Relaxed structures: MgPtO2

In MgPtO2, every Mg atom was replaced by Ba or Hg. Each began in the structure of MgPtO2, and the atoms and the lattice relaxed within its symmetry.

BaPtO2 (R-3m), relaxed in PBE (GPAW):
{"group": "R-3m", "cell": {"a": 4.45, "c": 16.754}, "sites": [["Ba", "3b", 0, 0, 0.5], ["O", "6c", 0, 0, 0.1103], ["Pt", "3a", 0, 0, 0]]}

HgPtO2 (R-3m), unstable to distortion according to a learned potential, relaxed in PBE (GPAW) (doubtful):
{"group": "R-3m", "cell": {"a": 3.306, "c": 19.619}, "sites": [["Hg", "3b", 0, 0, 0.5], ["O", "6c", 0, 0, 0.0976], ["Pt", "3a", 0, 0, 0]]}
